Relaxed structures: CoNiAl2

A uniaxial stress strained CoNiAl2 along [001]. Positive strain is tensile. Indices refer to the conventional cell of the ordered crystal (Pmm2). The atoms and the rest of the lattice relaxed, so that the only stress is the imposed one.

CoNiAl2 (Pmm2), -0.5% uniaxial strain along [001], relaxed in PBE (VASP):
{"group": "Pmm2", "cell": {"a": 2.691, "b": 3.669, "c": 5.022}, "sites": [["Al", "1a", 0, 0, 0.4666], ["Al", "1d", 0.5, 0.5, 0.7885], ["Co", "1a", 0, 0, 0.9713], ["Ni", "1d", 0.5, 0.5, 0.2737]]}

CoNiAl2 (Pmm2), +0.5% uniaxial strain along [001], relaxed in PBE (VASP):
{"group": "Pmm2", "cell": {"a": 2.696, "b": 3.64, "c": 5.072}, "sites": [["Al", "1a", 0, 0, 0.4666], ["Al", "1d", 0.5, 0.5, 0.7888], ["Co", "1a", 0, 0, 0.9718], ["Ni", "1d", 0.5, 0.5, 0.2728]]}

CoNiAl2 (Pmm2), +1% uniaxial strain along [001], relaxed in PBE (VASP):
{"group": "Pmm2", "cell": {"a": 2.7, "b": 3.625, "c": 5.097}, "sites": [["Al", "1a", 0, 0, 0.4666], ["Al", "1d", 0.5, 0.5, 0.789], ["Co", "1a", 0, 0, 0.9721], ["Ni", "1d", 0.5, 0.5, 0.2723]]}

CoNiAl2 (Pmm2), +1% uniaxial strain along [001], other dimensions held, relaxed in PBE (VASP):
{"group": "Pmm2", "cell": {"a": 2.693, "b": 3.655, "c": 5.097}, "sites": [["Al", "1a", 0, 0, 0.4661], ["Al", "1d", 0.5, 0.5, 0.7895], ["Co", "1a", 0, 0, 0.9714], ["Ni", "1d", 0.5, 0.5, 0.2729]]}
